Crystal record: MgPtPdGe (F-43m)

The starting structure is a calculated one from the Alexandria database (agm001284331).

Method
We optimised the atoms and lattice with plane-wave r2SCAN in VASP, keeping the symmetry. We then ran the hybrid HSE06 (VASP) on the result. For comparison we relaxed it with PBEsol (VASP) and the machine-learned potential PET-OMAD-S.

Computing times, on virtual CPUs of a shared AMD EPYC server
Method | k-points | One run
r2SCAN (VASP) | 11×11×11 | not given
r2SCAN (GPAW) | 11×11×11 | 2.3 min on 4 CPUs
PBEsol (VASP) | 11×11×11 | not given
MS-B86bl (VASP) | 11×11×11 | not given
r2SCAN+rVV10 (VASP) | 11×11×11 | not given
HSE06 (VASP) | 10×10×10 | not given
PET-OMAD-S | n/a | under 1 s on 1 CPU
One run is the wall time to compute the 4-atom cell from scratch, at fixed geometry with those k-points, plus any analysis of its bands, orbitals and charges, which differs between methods. HSE06 (VASP) takes its exact exchange from every second k-point along each axis.

The Fermi velocity is from interpolated bands, which at times puts it 10 to 20% too low. HSE06 tends to make a metal's bands too wide and its moments too large, so a GGA is often nearer to measurement. The density of states is a broadened average over interpolated bands, and can be 20% or more from the value at the Fermi level itself.

Properties
Formation energy (eV/atom): r2SCAN gives −0.568, PBEsol gives −0.582, PET-OMAD-S gives −0.578
Volume per atom (Å³): r2SCAN gives 15.25, PBEsol gives 15.09, PET-OMAD-S gives 15.05
Bulk modulus (GPa): PBEsol gives 145
Density of states at E_F (states/eV per atom): r2SCAN gives 0.41, HSE06 gives 0.35, PBEsol gives 0.42
Highest phonon at Γ (cm⁻¹): PBEsol gives 284, PET-OMAD-S gives 286
Mean Fermi velocity (10⁵ m/s): r2SCAN gives 7.1, HSE06 gives 8.7, PBEsol gives 6.8

It has no band gap in r2SCAN. It has none in HSE06 either.

Stability
At 0 K, PBEsol finds no imaginary vibration at the zone centre, though PET-OMAD-S finds almost no stiffness against one strain.

Structure
The crystal is cubic (F-43m). Its primitive cell in JSON:
{"lattice_angstrom": [[0.0, 3.1245, 3.1245], [3.1245, 0.0, 3.1245], [3.1245, 3.1245, 0.0]], "species": ["Mg", "Ge", "Pd", "Pt"], "fractional": [[0.0, 0.0, 0.0], [0.5, 0.5, 0.5], [0.75, 0.75, 0.75], [0.25, 0.25, 0.25]]}